Relaxed structures: TaPd

Superlattices of TaPd and NbPd were built with (110) interfaces. Each has n planes of Ta and then n of Nb, and n was varied. Each stands free: its atoms and lattice relaxed, so the two kinds of layer share one in-plane lattice. The two pure crystals are given unstrained, in the same structure.

TaNbPd2 (Pmma), 1 + 1 superlattice, relaxed in PBEsol:
{"group": "Pmma", "cell": {"a": 4.65, "b": 4.647, "c": 5.979}, "sites": [["Nb", "2e", 0.25, 0, 0.1422], ["Pd", "2e", 0.25, 0, 0.6297], ["Pd", "2f", 0.25, 0.5, 0.37], ["Ta", "2f", 0.25, 0.5, 0.8532]]}

TaNbPd2 (Pmma), 1 + 1 superlattice, relaxed in HSE06:
{"group": "Pmma", "cell": {"a": 4.65, "b": 4.647, "c": 6.063}, "sites": [["Nb", "2e", 0.25, 0, 0.1426], ["Pd", "2e", 0.25, 0, 0.6309], ["Pd", "2f", 0.25, 0.5, 0.3689], ["Ta", "2f", 0.25, 0.5, 0.8522]]}

TaNbPd2 (Pccm), 2 + 2 superlattice, relaxed in PBEsol:
{"group": "Pccm", "cell": {"a": 5.965, "b": 9.319, "c": 4.646}, "sites": [["Nb", "4q", 0.1424, 0.3739, 0.5], ["Pd", "4q", 0.3691, 0.3747, 0], ["Pd", "4q", 0.3706, 0.1248, 0.5], ["Ta", "4q", 0.146, 0.124, 0]]}

TaNbPd2 (Pccm), 2 + 2 superlattice, relaxed in HSE06:
{"group": "Pccm", "cell": {"a": 6.052, "b": 9.311, "c": 4.648}, "sites": [["Nb", "4q", 0.1429, 0.3738, 0.5], ["Pd", "4q", 0.368, 0.375, 0], ["Pd", "4q", 0.3701, 0.1251, 0.5], ["Ta", "4q", 0.147, 0.1239, 0]]}

NbPd (P4/nmm), relaxed in PBEsol:
{"group": "P4/nmm", "origin": 2, "cell": {"a": 3.295, "c": 5.96}, "sites": [["Nb", "2c", 0.25, 0.25, 0.8558], ["Pd", "2c", 0.25, 0.25, 0.3696]]}

NbPd (P4/nmm), relaxed in HSE06:
{"group": "P4/nmm", "origin": 2, "cell": {"a": 3.294, "c": 6.045}, "sites": [["Nb", "2c", 0.25, 0.25, 0.8554], ["Pd", "2c", 0.25, 0.25, 0.3685]]}
